Relaxed structures: NbAu

In NbAu, one Nb atom in 16 was replaced by V, Mo or W. All runs used one cell of 32 atoms, in which the atoms and the lattice relaxed.

NbAu (Cmme), relaxed in PBEsol:
{"group": "Cmme", "cell": {"a": 3.624, "b": 4.278, "c": 8.859}, "sites": [["Au", "4g", 0, 0.25, 0.371], ["Nb", "4g", 0, 0.25, 0.8727]]}

NbAu (Cmme), relaxed in HSE06:
{"group": "Cmme", "cell": {"a": 3.635, "b": 4.314, "c": 8.938}, "sites": [["Au", "4g", 0, 0.25, 0.6296], ["Nb", "4g", 0, 0.25, 0.126]]}

V substituting for Nb in NbAu (Cmme), 1 in 16, relaxed in r2SCAN:
{"group": "Fmm2", "cell": {"a": 8.635, "b": 14.588, "c": 17.812}, "sites": [["Au", "4a", 0, 0, 0.4347], ["Au", "4a", 0, 0, 0.9358], ["Au", "8b", 0.25, 0.25, 0.0652], ["Au", "8c", 0, 0.1221, 0.0689], ["Au", "8c", 0, 0.1248, 0.5641], ["Au", "8c", 0, 0.2494, 0.9354], ["Au", "8d", 0.2498, 0, 0.5641], ["Au", "16e", 0.2499, 0.1251, 0.4348], ["Nb", "4a", 0, 0, 0.6859], ["Nb", "8b", 0.25, 0.25, 0.3129], ["Nb", "8c", 0, 0.1242, 0.3124], ["Nb", "8c", 0, 0.1245, 0.813], ["Nb", "8c", 0, 0.2479, 0.6863], ["Nb", "8d", 0.249, 0, 0.3126], ["Nb", "16e", 0.2458, 0.1231, 0.1862], ["V", "4a", 0, 0, 0.1898]]}

V substituting for Nb in NbAu (Cmme), 1 in 16, relaxed in PBEsol:
{"group": "Fmm2", "cell": {"a": 8.544, "b": 14.396, "c": 17.735}, "sites": [["Au", "4a", 0, 0, 0.3137], ["Au", "4a", 0, 0, 0.8152], ["Au", "8b", 0.25, 0.25, 0.1851], ["Au", "8c", 0, 0.1226, 0.1817], ["Au", "8c", 0, 0.1246, 0.6863], ["Au", "8c", 0, 0.2493, 0.3143], ["Au", "8d", 0.25, 0, 0.6861], ["Au", "16e", 0.2499, 0.1251, 0.8149], ["Nb", "4a", 0, 0, 0.5641], ["Nb", "8b", 0.25, 0.25, 0.437], ["Nb", "8c", 0, 0.1244, 0.4369], ["Nb", "8c", 0, 0.1244, 0.9376], ["Nb", "8c", 0, 0.2477, 0.5637], ["Nb", "8d", 0.2488, 0, 0.9374], ["Nb", "16e", 0.2459, 0.1231, 0.0638], ["V", "4a", 0, 0, 0.0602]]}

V substituting for Nb in NbAu (Cmme), 1 in 16, relaxed in HSE06:
{"group": "Fmm2", "cell": {"a": 8.585, "b": 14.523, "c": 17.864}, "sites": [["Au", "4a", 0, 0, 0.3146], ["Au", "4a", 0, 0, 0.8149], ["Au", "8b", 0.25, 0.25, 0.1847], ["Au", "8c", 0, 0.1222, 0.1819], ["Au", "8c", 0, 0.125, 0.6855], ["Au", "8c", 0, 0.2495, 0.3145], ["Au", "8d", 0.2493, 0, 0.686], ["Au", "16e", 0.2498, 0.1252, 0.8151], ["Nb", "4a", 0, 0, 0.5634], ["Nb", "8b", 0.25, 0.25, 0.4375], ["Nb", "8c", 0, 0.1241, 0.938], ["Nb", "8c", 0, 0.1247, 0.4375], ["Nb", "8c", 0, 0.2488, 0.5632], ["Nb", "8d", 0.2497, 0, 0.9377], ["Nb", "16e", 0.2446, 0.1228, 0.0633], ["V", "4a", 0, 0, 0.0607]]}

Mo substituting for Nb in NbAu (Cmme), 1 in 16, relaxed in r2SCAN:
{"group": "Fmm2", "cell": {"a": 8.657, "b": 14.569, "c": 17.842}, "sites": [["Au", "4a", 0, 0, 0.3151], ["Au", "4a", 0, 0, 0.8141], ["Au", "8b", 0.25, 0.25, 0.1841], ["Au", "8c", 0, 0.1246, 0.1845], ["Au", "8c", 0, 0.1247, 0.6846], ["Au", "8c", 0, 0.2498, 0.8149], ["Au", "8d", 0.2491, 0, 0.1861], ["Au", "16e", 0.2499, 0.1255, 0.3151], ["Mo", "4a", 0, 0, 0.0619], ["Nb", "4a", 0, 0, 0.5634], ["Nb", "8b", 0.25, 0.25, 0.4373], ["Nb", "8c", 0, 0.123, 0.9369], ["Nb", "8c", 0, 0.1252, 0.4371], ["Nb", "8c", 0, 0.2494, 0.5633], ["Nb", "8d", 0.2487, 0, 0.4362], ["Nb", "16e", 0.2457, 0.1227, 0.0637]]}

Mo substituting for Nb in NbAu (Cmme), 1 in 16, relaxed in PBEsol:
{"group": "Fmm2", "cell": {"a": 8.554, "b": 14.409, "c": 17.755}, "sites": [["Au", "4a", 0, 0, 0.4361], ["Au", "4a", 0, 0, 0.9353], ["Au", "8b", 0.25, 0.25, 0.0654], ["Au", "8c", 0, 0.1246, 0.0653], ["Au", "8c", 0, 0.1247, 0.5649], ["Au", "8c", 0, 0.25, 0.4354], ["Au", "8d", 0.2491, 0, 0.0637], ["Au", "16e", 0.2499, 0.1254, 0.4352], ["Mo", "4a", 0, 0, 0.188], ["Nb", "4a", 0, 0, 0.6865], ["Nb", "8b", 0.25, 0.25, 0.3128], ["Nb", "8c", 0, 0.1234, 0.3133], ["Nb", "8c", 0, 0.1251, 0.813], ["Nb", "8c", 0, 0.2493, 0.6866], ["Nb", "8d", 0.249, 0, 0.8137], ["Nb", "16e", 0.246, 0.1228, 0.1862]]}

Mo substituting for Nb in NbAu (Cmme), 1 in 16, relaxed in HSE06:
{"group": "Fmm2", "cell": {"a": 8.637, "b": 14.45, "c": 17.893}, "sites": [["Au", "4a", 0, 0, 0.3152], ["Au", "4a", 0, 0, 0.8141], ["Au", "8b", 0.25, 0.25, 0.1842], ["Au", "8c", 0, 0.1245, 0.1847], ["Au", "8c", 0, 0.1247, 0.6846], ["Au", "8c", 0, 0.2497, 0.8148], ["Au", "8d", 0.2493, 0, 0.1861], ["Au", "16e", 0.2499, 0.1255, 0.3151], ["Mo", "4a", 0, 0, 0.0616], ["Nb", "4a", 0, 0, 0.5628], ["Nb", "8b", 0.25, 0.25, 0.4379], ["Nb", "8c", 0, 0.1229, 0.9375], ["Nb", "8c", 0, 0.1255, 0.4376], ["Nb", "8c", 0, 0.2497, 0.5629], ["Nb", "8d", 0.248, 0, 0.4366], ["Nb", "16e", 0.2451, 0.1227, 0.0631]]}

W substituting for Nb in NbAu (Cmme), 1 in 16, relaxed in r2SCAN:
{"group": "Fmm2", "cell": {"a": 8.671, "b": 14.548, "c": 17.843}, "sites": [["Au", "4a", 0, 0, 0.3153], ["Au", "4a", 0, 0, 0.814], ["Au", "8b", 0.25, 0.25, 0.1844], ["Au", "8c", 0, 0.1238, 0.1839], ["Au", "8c", 0, 0.1249, 0.6846], ["Au", "8c", 0, 0.2499, 0.3147], ["Au", "8d", 0.25, 0, 0.1863], ["Au", "16e", 0.25, 0.1255, 0.8152], ["Nb", "4a", 0, 0, 0.5635], ["Nb", "8b", 0.25, 0.25, 0.4373], ["Nb", "8c", 0, 0.1231, 0.9369], ["Nb", "8c", 0, 0.1252, 0.4371], ["Nb", "8c", 0, 0.2498, 0.5632], ["Nb", "8d", 0.2493, 0, 0.4365], ["Nb", "16e", 0.2467, 0.1229, 0.0638], ["W", "4a", 0, 0, 0.0611]]}

W substituting for Nb in NbAu (Cmme), 1 in 16, relaxed in PBEsol:
{"group": "Fmm2", "cell": {"a": 8.564, "b": 14.414, "c": 17.738}, "sites": [["Au", "4a", 0, 0, 0.4361], ["Au", "4a", 0, 0, 0.9351], ["Au", "8b", 0.25, 0.25, 0.0651], ["Au", "8c", 0, 0.1241, 0.0656], ["Au", "8c", 0, 0.1249, 0.565], ["Au", "8c", 0, 0.2498, 0.9356], ["Au", "8d", 0.2497, 0, 0.0637], ["Au", "16e", 0.2499, 0.1253, 0.4352], ["Nb", "4a", 0, 0, 0.6864], ["Nb", "8b", 0.25, 0.25, 0.3129], ["Nb", "8c", 0, 0.1235, 0.3132], ["Nb", "8c", 0, 0.1251, 0.8131], ["Nb", "8c", 0, 0.2497, 0.6866], ["Nb", "8d", 0.2495, 0, 0.8135], ["Nb", "16e", 0.2471, 0.1232, 0.1861], ["W", "4a", 0, 0, 0.1885]]}

W substituting for Nb in NbAu (Cmme), 1 in 16, relaxed in HSE06:
{"group": "Fmm2", "cell": {"a": 8.651, "b": 14.44, "c": 17.889}, "sites": [["Au", "4a", 0, 0, 0.3153], ["Au", "4a", 0, 0, 0.8139], ["Au", "8b", 0.25, 0.25, 0.1846], ["Au", "8c", 0, 0.1239, 0.1841], ["Au", "8c", 0, 0.1249, 0.6845], ["Au", "8c", 0, 0.25, 0.3145], ["Au", "8d", 0.2499, 0, 0.1862], ["Au", "16e", 0.25, 0.1254, 0.3151], ["Nb", "4a", 0, 0, 0.5629], ["Nb", "8b", 0.25, 0.25, 0.4378], ["Nb", "8c", 0, 0.1231, 0.9374], ["Nb", "8c", 0, 0.1254, 0.4375], ["Nb", "8c", 0, 0.2499, 0.0628], ["Nb", "8d", 0.2488, 0, 0.437], ["Nb", "16e", 0.2466, 0.1231, 0.0634], ["W", "4a", 0, 0, 0.0608]]}
